Relaxed structures: CaSe2

In CaSe2, every Ca atom was replaced by Mg or Ba. Each began in the structure of CaSe2, and the atoms and the lattice relaxed within its symmetry.

CaSe2 (I4/mcm), relaxed in r2SCAN (VASP):
{"group": "I4/mcm", "cell": {"a": 6.267, "c": 7.531}, "sites": [["Ca", "4a", 0, 0, 0.25], ["Se", "8h", 0.1354, 0.3646, 0]]}

CaSe2 (I4/mcm), relaxed in SOGGA11 (VASP):
{"group": "I4/mcm", "cell": {"a": 6.136, "c": 7.746}, "sites": [["Ca", "4a", 0, 0, 0.25], ["Se", "8h", 0.1397, 0.3603, 0]]}

MgSe2 (I4/mcm), unstable to distortion according to a learned potential, relaxed in r2SCAN (VASP):
{"group": "I4/mcm", "cell": {"a": 6.027, "c": 6.921}, "sites": [["Mg", "4a", 0, 0, 0.25], ["Se", "8h", 0.1402, 0.3598, 0]]}

MgSe2 (I4/mcm), unstable to distortion according to a learned potential, relaxed in SOGGA11 (VASP):
{"group": "I4/mcm", "cell": {"a": 5.909, "c": 6.917}, "sites": [["Mg", "4a", 0, 0, 0.25], ["Se", "8h", 0.1443, 0.3557, 0]]}

BaSe2 (I4/mcm), relaxed in r2SCAN (VASP):
{"group": "I4/mcm", "cell": {"a": 6.675, "c": 8.55}, "sites": [["Ba", "4a", 0, 0, 0.25], ["Se", "8h", 0.1272, 0.3728, 0]]}

BaSe2 (I4/mcm), held on the lattice of CaSe2, relaxed in r2SCAN (VASP):
{"group": "I4/mcm", "cell": {"a": 6.267, "c": 7.531}, "sites": [["Ba", "4a", 0, 0, 0.25], ["Se", "8h", 0.1305, 0.3695, 0]]}

BaSe2 (I4/mcm), held on the lattice of CaSe2, relaxed in SOGGA11 (VASP):
{"group": "I4/mcm", "cell": {"a": 6.135, "c": 7.745}, "sites": [["Ba", "4a", 0, 0, 0.25], ["Se", "8h", 0.1356, 0.3644, 0]]}
